Relaxed structures: HfN

One point defect at a time was put into HfN: N vacancy; Hf vacancy; C interstitial. The perfect cell has 32 atoms. Its lattice was held, and the atoms relaxed.

A neutral C interstitial in HfN (Fm-3m), 32-atom cell, relaxed in PBEsol:
{"group": "R3m", "cell": {"a": 12.732, "c": 7.797}, "sites": [["C", "3a", 0, 0, 0.0052], ["Hf", "3a", 0, 0, 0.5299], ["Hf", "9b", 0.0007, 0.5003, 0.5054], ["Hf", "9b", 0.0821, 0.1642, 0.1767], ["Hf", "9b", 0.1804, 0.0902, 0.8424], ["Hf", "18c", 0.0841, 0.4141, 0.1683], ["N", "3a", 0, 0, 0.8206], ["N", "9b", 0.0026, 0.5013, 0.0059], ["N", "9b", 0.0919, 0.1838, 0.6603], ["N", "9b", 0.1626, 0.0813, 0.3444], ["N", "18c", 0.0824, 0.4154, 0.6715]]}
